Relaxed structures: LaYO2

In LaYO2, one Y atom in 7 was replaced by Sc, Ti or Hf. All runs used one cell of 28 atoms, in which the atoms and the lattice relaxed.

Sc substituting for Y in LaYO2 (R-3m), 1 in 7, relaxed in PBEsol:
{"group": "R-3", "cell": {"a": 10.098, "c": 19.154}, "sites": [["La", "3a", 0, 0, 0], ["La", "18f", 0.0477, 0.2376, 0.6643], ["O", "6c", 0, 0, 0.3955], ["O", "18f", 0.0453, 0.2381, 0.0547], ["O", "18f", 0.0472, 0.2352, 0.2792], ["Sc", "3b", 0, 0, 0.5], ["Y", "18f", 0.0467, 0.2376, 0.1669]]}

Sc substituting for Y in LaYO2 (R-3m), 1 in 7, relaxed in r2SCAN:
{"group": "R-3", "cell": {"a": 10.197, "c": 19.337}, "sites": [["La", "3b", 0, 0, 0.5], ["La", "18f", 0.0477, 0.8101, 0.1643], ["O", "6c", 0, 0, 0.1043], ["O", "18f", 0.0453, 0.8071, 0.5548], ["O", "18f", 0.0471, 0.8121, 0.7791], ["Sc", "3a", 0, 0, 0], ["Y", "18f", 0.0467, 0.809, 0.6668]]}

Ti substituting for Y in LaYO2 (R-3m), 1 in 7, spin-polarized, relaxed in PBEsol:
{"group": "R-3", "cell": {"a": 10.091, "c": 19.05}, "sites": [["La", "3a", 0, 0, 0], ["La", "18f", 0.0479, 0.238, 0.6635], ["O", "6c", 0, 0, 0.4005], ["O", "18f", 0.0444, 0.239, 0.0542], ["O", "18f", 0.0475, 0.2342, 0.2798], ["Ti", "3b", 0, 0, 0.5], ["Y", "18f", 0.0485, 0.2401, 0.1669]]}

Ti substituting for Y in LaYO2 (R-3m), 1 in 7, spin-polarized, relaxed in r2SCAN:
{"group": "R-3", "cell": {"a": 10.187, "c": 19.252}, "sites": [["La", "3a", 0, 0, 0], ["La", "18f", 0.0478, 0.2378, 0.6635], ["O", "6c", 0, 0, 0.4002], ["O", "18f", 0.0448, 0.2393, 0.0543], ["O", "18f", 0.0475, 0.2341, 0.2795], ["Ti", "3b", 0, 0, 0.5], ["Y", "18f", 0.0476, 0.2385, 0.1668]]}

Hf substituting for Y in LaYO2 (R-3m), 1 in 7, relaxed in PBEsol:
{"group": "R-3", "cell": {"a": 10.097, "c": 19.157}, "sites": [["Hf", "3a", 0, 0, 0], ["La", "3b", 0, 0, 0.5], ["La", "18f", 0.0479, 0.8091, 0.1656], ["O", "6c", 0, 0, 0.1049], ["O", "18f", 0.0466, 0.8078, 0.5545], ["O", "18f", 0.0476, 0.8115, 0.7792], ["Y", "18f", 0.0524, 0.8075, 0.6669]]}

Hf substituting for Y in LaYO2 (R-3m), 1 in 7, relaxed in r2SCAN:
{"group": "R-3", "cell": {"a": 10.194, "c": 19.336}, "sites": [["Hf", "3b", 0, 0, 0.5], ["La", "3a", 0, 0, 0], ["La", "18f", 0.0479, 0.2388, 0.6655], ["O", "6c", 0, 0, 0.3955], ["O", "18f", 0.0466, 0.2388, 0.0546], ["O", "18f", 0.0477, 0.2359, 0.2791], ["Y", "18f", 0.0524, 0.2448, 0.1669]]}
